Relaxed structures: GaAl5P3As3

In GaAl5P3As3, every P atom was replaced by N or Sb. Each began in the structure of GaAl5P3As3, and the atoms and the lattice relaxed within its symmetry.

GaAl5P3As3 (P3m1), relaxed in r2SCAN (our DFT code):
{"group": "P3m1", "cell": {"a": 3.932, "c": 19.412}, "sites": [["Al", "1b", "1/3", "2/3", 0.3357], ["Al", "1b", "1/3", "2/3", 0.6692], ["Al", "1c", "2/3", "1/3", 0.1641], ["Al", "1c", "2/3", "1/3", 0.4977], ["Al", "1c", "2/3", "1/3", 0.831], ["As", "1c", "2/3", "1/3", 0.2911], ["As", "1c", "2/3", "1/3", 0.6246], ["As", "1c", "2/3", "1/3", 0.958], ["Ga", "1b", "1/3", "2/3", 0.0029], ["P", "1b", "1/3", "2/3", 0.1252], ["P", "1b", "1/3", "2/3", 0.4584], ["P", "1b", "1/3", "2/3", 0.7919]]}

GaAl5P3As3 (P3m1), relaxed in PBEsol (our DFT code):
{"group": "P3m1", "cell": {"a": 3.928, "c": 19.377}, "sites": [["Al", "1b", "1/3", "2/3", 0.3358], ["Al", "1b", "1/3", "2/3", 0.6694], ["Al", "1c", "2/3", "1/3", 0.1639], ["Al", "1c", "2/3", "1/3", 0.4975], ["Al", "1c", "2/3", "1/3", 0.831], ["As", "1c", "2/3", "1/3", 0.291], ["As", "1c", "2/3", "1/3", 0.6245], ["As", "1c", "2/3", "1/3", 0.9581], ["Ga", "1b", "1/3", "2/3", 0.003], ["P", "1b", "1/3", "2/3", 0.1252], ["P", "1b", "1/3", "2/3", 0.4586], ["P", "1b", "1/3", "2/3", 0.7921]]}

GaAl5P3As3 (P3m1), relaxed in r2SCAN+SOC (our DFT code):
{"group": "P3m1", "cell": {"a": 3.932, "c": 19.412}, "sites": [["Al", "1b", "1/3", "2/3", 0.3357], ["Al", "1b", "1/3", "2/3", 0.6692], ["Al", "1c", "2/3", "1/3", 0.1641], ["Al", "1c", "2/3", "1/3", 0.4977], ["Al", "1c", "2/3", "1/3", 0.831], ["As", "1c", "2/3", "1/3", 0.2911], ["As", "1c", "2/3", "1/3", 0.6246], ["As", "1c", "2/3", "1/3", 0.958], ["Ga", "1b", "1/3", "2/3", 0.0029], ["P", "1b", "1/3", "2/3", 0.1252], ["P", "1b", "1/3", "2/3", 0.4584], ["P", "1b", "1/3", "2/3", 0.7919]]}

GaAl5N3As3 (P3m1), relaxed in r2SCAN (our DFT code):
{"group": "P3m1", "cell": {"a": 3.534, "c": 17.743}, "sites": [["Al", "1b", "1/3", "2/3", 0.3523], ["Al", "1b", "1/3", "2/3", 0.6842], ["Al", "1c", "2/3", "1/3", 0.1524], ["Al", "1c", "2/3", "1/3", 0.4848], ["Al", "1c", "2/3", "1/3", 0.8161], ["As", "1c", "2/3", "1/3", 0.2901], ["As", "1c", "2/3", "1/3", 0.6224], ["As", "1c", "2/3", "1/3", 0.9544], ["Ga", "1b", "1/3", "2/3", 0.0163], ["N", "1b", "1/3", "2/3", 0.127], ["N", "1b", "1/3", "2/3", 0.4589], ["N", "1b", "1/3", "2/3", 0.7909]]}

GaAl5N3As3 (P3m1), relaxed in PBEsol (our DFT code):
{"group": "P3m1", "cell": {"a": 3.517, "c": 17.852}, "sites": [["Al", "1b", "1/3", "2/3", 0.3534], ["Al", "1b", "1/3", "2/3", 0.6854], ["Al", "1c", "2/3", "1/3", 0.1514], ["Al", "1c", "2/3", "1/3", 0.4841], ["Al", "1c", "2/3", "1/3", 0.8154], ["As", "1c", "2/3", "1/3", 0.2892], ["As", "1c", "2/3", "1/3", 0.6217], ["As", "1c", "2/3", "1/3", 0.9539], ["Ga", "1b", "1/3", "2/3", 0.0174], ["N", "1b", "1/3", "2/3", 0.1273], ["N", "1b", "1/3", "2/3", 0.4594], ["N", "1b", "1/3", "2/3", 0.7916]]}

GaAl5N3As3 (P3m1), relaxed in r2SCAN+SOC (our DFT code):
{"group": "P3m1", "cell": {"a": 3.533, "c": 17.743}, "sites": [["Al", "1b", "1/3", "2/3", 0.3523], ["Al", "1b", "1/3", "2/3", 0.6842], ["Al", "1c", "2/3", "1/3", 0.1525], ["Al", "1c", "2/3", "1/3", 0.4848], ["Al", "1c", "2/3", "1/3", 0.8162], ["As", "1c", "2/3", "1/3", 0.2901], ["As", "1c", "2/3", "1/3", 0.6224], ["As", "1c", "2/3", "1/3", 0.9544], ["Ga", "1b", "1/3", "2/3", 0.0163], ["N", "1b", "1/3", "2/3", 0.1271], ["N", "1b", "1/3", "2/3", 0.4588], ["N", "1b", "1/3", "2/3", 0.7909]]}

GaAl5Sb3As3 (P3m1), relaxed in r2SCAN (our DFT code):
{"group": "P3m1", "cell": {"a": 4.178, "c": 20.701}, "sites": [["Al", "1b", "1/3", "2/3", 0.3282], ["Al", "1b", "1/3", "2/3", 0.6616], ["Al", "1c", "2/3", "1/3", 0.1723], ["Al", "1c", "2/3", "1/3", 0.5058], ["Al", "1c", "2/3", "1/3", 0.839], ["As", "1c", "2/3", "1/3", 0.2918], ["As", "1c", "2/3", "1/3", 0.6252], ["As", "1c", "2/3", "1/3", 0.9584], ["Ga", "1b", "1/3", "2/3", 0.9959], ["Sb", "1b", "1/3", "2/3", 0.1241], ["Sb", "1b", "1/3", "2/3", 0.4572], ["Sb", "1b", "1/3", "2/3", 0.7906]]}

GaAl5Sb3As3 (P3m1), relaxed in PBEsol (our DFT code):
{"group": "P3m1", "cell": {"a": 4.17, "c": 20.645}, "sites": [["Al", "1b", "1/3", "2/3", 0.328], ["Al", "1b", "1/3", "2/3", 0.6615], ["Al", "1c", "2/3", "1/3", 0.1723], ["Al", "1c", "2/3", "1/3", 0.5059], ["Al", "1c", "2/3", "1/3", 0.8394], ["As", "1c", "2/3", "1/3", 0.292], ["As", "1c", "2/3", "1/3", 0.6255], ["As", "1c", "2/3", "1/3", 0.959], ["Ga", "1b", "1/3", "2/3", 0.9953], ["Sb", "1b", "1/3", "2/3", 0.1238], ["Sb", "1b", "1/3", "2/3", 0.4571], ["Sb", "1b", "1/3", "2/3", 0.7905]]}

GaAl5Sb3As3 (P3m1), relaxed in r2SCAN+SOC (our DFT code):
{"group": "P3m1", "cell": {"a": 4.178, "c": 20.7}, "sites": [["Al", "1b", "1/3", "2/3", 0.3281], ["Al", "1b", "1/3", "2/3", 0.6616], ["Al", "1c", "2/3", "1/3", 0.1723], ["Al", "1c", "2/3", "1/3", 0.5058], ["Al", "1c", "2/3", "1/3", 0.8391], ["As", "1c", "2/3", "1/3", 0.2918], ["As", "1c", "2/3", "1/3", 0.6252], ["As", "1c", "2/3", "1/3", 0.9585], ["Ga", "1b", "1/3", "2/3", 0.9957], ["Sb", "1b", "1/3", "2/3", 0.1241], ["Sb", "1b", "1/3", "2/3", 0.4572], ["Sb", "1b", "1/3", "2/3", 0.7906]]}

GaAl5Sb3As3 (P3m1), relaxed in mBEEF (VASP):
{"group": "P3m1", "cell": {"a": 4.18, "c": 20.678}, "sites": [["Al", "1b", "1/3", "2/3", 0.3278], ["Al", "1b", "1/3", "2/3", 0.6608], ["Al", "1c", "2/3", "1/3", 0.1727], ["Al", "1c", "2/3", "1/3", 0.5047], ["Al", "1c", "2/3", "1/3", 0.8388], ["As", "1c", "2/3", "1/3", 0.2918], ["As", "1c", "2/3", "1/3", 0.6242], ["As", "1c", "2/3", "1/3", 0.9588], ["Ga", "1b", "1/3", "2/3", 0.9978], ["Sb", "1b", "1/3", "2/3", 0.1256], ["Sb", "1b", "1/3", "2/3", 0.4566], ["Sb", "1b", "1/3", "2/3", 0.7903]]}
